Relaxed structures: AgInSn

Films of AgInSn with (11-20) faces were cut to different thicknesses. Each has the bulk's composition, and bare surfaces. The in-plane lattice was held at the bulk's, and all atoms relaxed.

AgInSn (R3m), relaxed in r2SCAN:
{"group": "R3m", "cell": {"a": 3.486, "c": 20.228}, "sites": [["Ag", "3a", 0, 0, 0.7787], ["In", "3a", 0, 0, 0.2155], ["Sn", "3a", 0, 0, 0.0058]]}

AgInSn (R3m), relaxed in PBEsol:
{"group": "R3m", "cell": {"a": 3.354, "c": 21.001}, "sites": [["Ag", "3a", 0, 0, 0.2214], ["In", "3a", 0, 0, 0.7848], ["Sn", "3a", 0, 0, 0.9937]]}

The (11-20) surface of AgInSn (R3m), 5.0 Å film, relaxed in r2SCAN:
9
Lattice="7.0344 -0.1435 0 -1.6091 5.8202 0 0 0 16.3536" pbc="T T F"
In 1.922 1.537 6.339
Sn -0.807 3.045 6.6
Ag 3.569 3.792 6.799
Sn 6.87 -0.019 8.177
Ag 4.282 1.274 8.177
In 1.18 4.702 8.177
Ag 3.569 3.792 9.554
Sn -0.807 3.045 9.754
In 1.922 1.537 10.014

The (11-20) surface of AgInSn (R3m), 5.0 Å film, relaxed in PBEsol:
9
Lattice="7.2635 -0.0011 0 -1.5482 5.5998 0 0 0 16.3536" pbc="T T F"
In 2.009 1.623 6.433
Sn 6.453 2.883 6.6
Ag 3.789 3.767 6.809
Sn 7.108 0.076 8.177
Ag 4.465 1.242 8.177
In 1.313 4.527 8.177
Ag 3.789 3.767 9.544
Sn 6.453 2.883 9.753
In 2.009 1.623 9.921

The (11-20) surface of AgInSn (R3m), 6.7 Å film, relaxed in r2SCAN:
12
Lattice="7.0344 -0.1435 0 -1.6091 5.8202 0 0 0 18.0304" pbc="T T F"
In 1.915 1.624 6.125
Sn -0.817 3.1 6.787
Ag 3.576 3.758 7.219
Ag 4.263 1.035 7.745
Sn 6.912 0.062 8.015
In 1.231 4.541 8.364
In 2.036 1.631 9.666
Sn 6.107 2.972 10.016
Ag 3.459 3.945 10.285
Ag 4.381 0.848 10.811
Sn -0.013 0.19 11.244
In 1.11 4.534 11.905

The (11-20) surface of AgInSn (R3m), 6.7 Å film, relaxed in PBEsol:
12
Lattice="7.2635 -0.0011 0 -1.5482 5.5998 0 0 0 18.0304" pbc="T T F"
In 2.029 1.635 6.27
Sn 6.427 2.991 6.782
Ag 3.785 3.732 7.344
Ag 4.466 1.022 7.719
Sn 7.15 0.204 8.067
In 1.326 4.412 8.297
In 2.1 1.612 9.734
Sn 6.376 3.003 9.964
Ag 3.692 3.822 10.312
Ag 4.56 0.932 10.687
Sn 7.201 0.191 11.249
In 1.255 4.434 11.761

The (11-20) surface of AgInSn (R3m), 8.4 Å film, relaxed in r2SCAN:
15
Lattice="7.0344 -0.1435 0 -1.6091 5.8202 0 0 0 19.7072" pbc="T T F"
Sn 6.218 2.472 6.196
In 2.018 1.657 6.372
Ag 4.381 0.746 7.493
Ag 3.821 3.611 7.713
In 0.904 4.468 7.688
Sn -0.046 0.412 8.342
In 2.684 1.796 9.854
Sn 5.882 3.141 9.854
Ag 2.658 5.017 9.854
Sn -0.046 0.412 11.366
Ag 3.821 3.611 11.995
In 0.904 4.468 12.019
Ag 4.381 0.746 12.215
In 2.018 1.657 13.335
Sn 6.218 2.472 13.512

The (11-20) surface of AgInSn (R3m), 8.4 Å film, relaxed in PBEsol:
15
Lattice="7.2635 -0.0011 0 -1.5482 5.5998 0 0 0 19.7072" pbc="T T F"
Sn 6.478 2.672 6.342
In 2.083 1.623 6.448
Ag 4.558 0.831 7.455
Ag 3.986 3.598 7.635
In 1.077 4.285 8.019
Sn -0.047 0.309 8.315
In 2.741 1.809 9.854
Sn 5.951 2.917 9.854
Ag 3.082 5.027 9.854
Sn -0.047 0.309 11.392
In 1.077 4.285 11.688
Ag 3.986 3.598 12.072
Ag 4.558 0.831 12.252
In 2.083 1.623 13.259
Sn 6.478 2.672 13.365
